Relaxed structures: Pt4Ni

Films of Pt4Ni with (110) faces were cut to different thicknesses. Each has the bulk's composition, and bare surfaces. Indices refer to the conventional cell of the ordered crystal (I4/m). On the cubic axes of the simpler crystal in which Ni and Pt aren't told apart, (110) is of the type {210}. The in-plane lattice was held at the bulk's, and all atoms relaxed.

The (110) surface of Pt4Ni (I4/m), 4.3 Å film, spin-polarized, relaxed in r2SCAN:
5
Lattice="3.8844 0 0 -1.9422 4.3268 0 0 0 16.454" pbc="T T F"
Pt 1.942 3.576 6.719
Pt 0 1.786 7.285
Ni 1.942 0 8.227
Pt 1.942 2.54 9.169
Pt 0 0.75 9.735

The (110) surface of Pt4Ni (I4/m), 4.3 Å film, spin-polarized, relaxed in PBEsol:
5
Lattice="3.8524 0 0 -1.9262 4.2949 0 0 0 16.454" pbc="T T F"
Pt 1.926 3.614 6.8
Pt 0 1.865 7.221
Ni 1.926 0 8.227
Pt 1.926 2.43 9.233
Pt 0 0.681 9.654

The (110) surface of Pt4Ni (I4/m), 8.6 Å film, spin-polarized, relaxed in r2SCAN:
10
Lattice="3.8844 0 0 -1.9422 4.3268 0 0 0 20.7488" pbc="T T F"
Pt 1.942 3.66 6.687
Pt 0 1.874 7.26
Ni 1.942 0.071 8.21
Pt 1.942 2.558 9.072
Pt 0 0.827 9.919
Pt 0 3.499 10.829
Pt 1.942 1.769 11.676
Ni 1.942 4.256 12.539
Pt 0 2.453 13.489
Pt 1.942 0.667 14.062

The (110) surface of Pt4Ni (I4/m), 8.6 Å film, spin-polarized, relaxed in PBEsol:
10
Lattice="3.8524 0 0 -1.9262 4.2949 0 0 0 20.7488" pbc="T T F"
Pt 1.926 3.583 6.725
Pt 0 1.828 7.297
Ni 1.926 0.104 8.195
Pt 1.926 2.557 9.103
Pt 0 0.823 9.931
Pt 0 3.472 10.818
Pt 1.926 1.738 11.646
Ni 1.926 4.191 12.554
Pt 0 2.467 13.452
Pt 1.926 0.712 14.024

The (110) surface of Pt4Ni (I4/m), 12.9 Å film, spin-polarized, relaxed in r2SCAN:
15
Lattice="3.8844 0 0 -1.9422 4.3268 0 0 0 25.0435" pbc="T T F"
Pt 1.942 3.622 6.683
Pt 0 1.836 7.281
Ni 1.942 0.067 8.175
Pt 1.942 2.559 9.065
Pt 0 0.82 9.937
Pt 0 3.487 10.801
Pt 1.942 1.752 11.669
Ni 0 0 12.522
Pt 0 2.574 13.374
Pt 1.942 0.84 14.243
Pt 1.942 3.507 15.106
Pt 0 1.768 15.979
Ni 0 4.26 16.869
Pt 1.942 2.491 17.762
Pt 0 0.705 18.36

The (110) surface of Pt4Ni (I4/m), 12.9 Å film, spin-polarized, relaxed in PBEsol:
15
Lattice="3.8524 0 0 -1.9262 4.2949 0 0 0 25.0435" pbc="T T F"
Pt 1.926 3.565 6.727
Pt 0 1.809 7.309
Ni 1.926 0.094 8.189
Pt 1.926 2.545 9.1
Pt 0 0.815 9.94
Pt 0 3.465 10.81
Pt 1.926 1.732 11.679
Ni 0 0 12.522
Pt 0 2.563 13.364
Pt 1.926 0.83 14.234
Pt 1.926 3.479 15.103
Pt 0 1.75 15.943
Ni 0 4.201 16.854
Pt 1.926 2.486 17.734
Pt 0 0.73 18.316
